Relaxed structures: ScNi2Ga

In ScNi2Ga, every Ni atom was replaced by Cu or Pd. Each began in the structure of ScNi2Ga, and the atoms and the lattice relaxed within its symmetry.

ScCu2Ga (Fm-3m), held on the lattice of ScNi2Ga, relaxed in PBEsol (VASP):
{"group": "Fm-3m", "cell": {"a": 5.963}, "sites": [["Cu", "8c", 0.25, 0.25, 0.25], ["Ga", "4a", 0, 0, 0], ["Sc", "4b", 0, 0, 0.5]]}
